Computed properties of W2SeTe3 (P-3m1)

W2SeTe3 was built from Mo2SeTe3 (P3m1) by replacing Mo by W, then rearranging the Se and Te atoms into a pattern of space group P-3m1.

VASP relaxed the cell in PBE+D3(BJ), with PBE PAW potentials (Se, Te, W_sv), a 450 eV cutoff, Gaussian smearing of 0.02 eV. That geometry also served for the hybrid HSEsol (our DFT code). A copy was also relaxed with the machine-learned potential PET-OMat-S+D3(BJ) and r2SCAN+rVV10 (our DFT code).

Computing times, on virtual CPUs of a shared Intel Xeon (Granite Rapids) server
Method | k-points | One run
PBE+D3(BJ) (VASP) | 8×8×1 | not given
r2SCAN+rVV10 (our DFT code) | 8×8×1 | 77 s on 1 CPU
HSEsol (our DFT code) | 4×4×1 | 3.5 min on 1 CPU
PET-OMat-S+D3(BJ) | n/a | under 1 s on 1 CPU
One run is the wall time to compute the 12-atom cell from scratch, at fixed geometry with those k-points, plus any analysis of its bands, orbitals and charges, which differs between methods.

Spin-orbit coupling is left out of the properties listed below, though the crystal holds Te and W. In PBE+D3(BJ), the conduction edge lies off the points of symmetry and was only roughly located, which at times puts the electron mass 10% or more off.

Property | Method and value
Band gap (eV) | PBE+D3(BJ) gives 0.52, HSEsol gives 0.75, r2SCAN+rVV10 gives 0.55
Formation energy (eV/atom) | PBE+D3(BJ) gives −0.169, PET-OMat-S+D3(BJ) gives −0.179, r2SCAN+rVV10 gives −0.191
Volume per atom (Å³) | PBE+D3(BJ) gives 23.10, PET-OMat-S+D3(BJ) gives 23.27, r2SCAN+rVV10 gives 24.35
Bulk modulus (GPa) | PET-OMat-S+D3(BJ) gives 51
Harmonic-mean electron mass (m_e) | PBE+D3(BJ) gives 0.517, r2SCAN+rVV10 gives 0.502
Harmonic-mean hole mass (m_e) | r2SCAN+rVV10 gives 0.64

In PBE+D3(BJ) the gap is indirect; the valence edge is mainly W d; the conduction edge is mainly W d.

At 0 K, PBE+D3(BJ) in our DFT code finds no imaginary vibration at the zone centre.

The crystal is trigonal, P-3m1 (No. 164), with a = 3.443 Å, c = 27.012 Å. Its sites are Te 2d (1/3, 2/3, 0.4406), 2d (2/3, 1/3, 0.0601), 2d (1/3, 2/3, 0.3036); W 2d (1/3, 2/3, 0.1289), 2d (2/3, 1/3, 0.3720); Se 2d (2/3, 1/3, 0.1887).